Relaxed structures: AuCuSn2

Films of AuCuSn2 with (001) faces were cut to different thicknesses. Each has the bulk's composition, and bare surfaces. Indices refer to the conventional cell of the ordered crystal (Pnnm). On the hexagonal axes of the simpler crystal in which Cu and Au aren't told apart, (001) is of the type {11-20}. The in-plane lattice was held at the bulk's, and all atoms relaxed.

AuCuSn2 (Pnnm), relaxed in PBE (VASP):
{"group": "Pnnm", "cell": {"a": 5.33, "b": 7.408, "c": 4.39}, "sites": [["Au", "2a", 0, 0, 0], ["Cu", "2d", 0, 0.5, 0.5], ["Sn", "4g", 0.232, 0.3421, 0]]}

The (001) surface of AuCuSn2 (Pnnm), 4.4 Å film, relaxed in PBE (VASP):
8
Lattice="5.3285 0 0 0 7.4119 0 0 0 15.1823" pbc="T T F"
Sn 3.883 1.32 6.364
Sn 1.445 6.092 6.364
Cu 0 3.706 6.798
Au 2.664 3.706 6.84
Au 0 0 8.343
Cu 2.664 0 8.384
Sn 1.219 2.386 8.818
Sn 4.109 5.026 8.818

The (001) surface of AuCuSn2 (Pnnm), 6.5 Å film, relaxed in PBE (VASP):
12
Lattice="5.3285 0 0 0 7.4119 0 0 0 17.3645" pbc="T T F"
Sn 3.881 1.135 6.457
Sn 1.447 6.277 6.457
Au 2.664 3.706 6.62
Cu 0 3.706 6.688
Au 0 0 8.682
Cu 2.664 0 8.682
Sn 1.299 2.394 8.682
Sn 4.03 5.018 8.682
Cu 0 3.706 10.677
Au 2.664 3.706 10.745
Sn 3.881 1.135 10.907
Sn 1.447 6.277 10.907

The (001) surface of AuCuSn2 (Pnnm), 8.7 Å film, relaxed in PBE (VASP):
16
Lattice="5.3285 0 0 0 7.4119 0 0 0 19.5468" pbc="T T F"
Sn 3.828 1.147 6.443
Sn 1.501 6.265 6.443
Au 2.664 3.706 6.607
Cu 0 3.706 6.654
Au 0 0 8.593
Cu 2.664 0 8.696
Sn 1.276 2.475 8.724
Sn 4.053 4.937 8.724
Sn 3.94 1.231 10.823
Sn 1.388 6.181 10.823
Cu 0 3.706 10.851
Au 2.664 3.706 10.953
Au 0 0 12.94
Cu 2.664 0 12.892
Sn 1.164 2.559 13.104
Sn 4.165 4.853 13.104
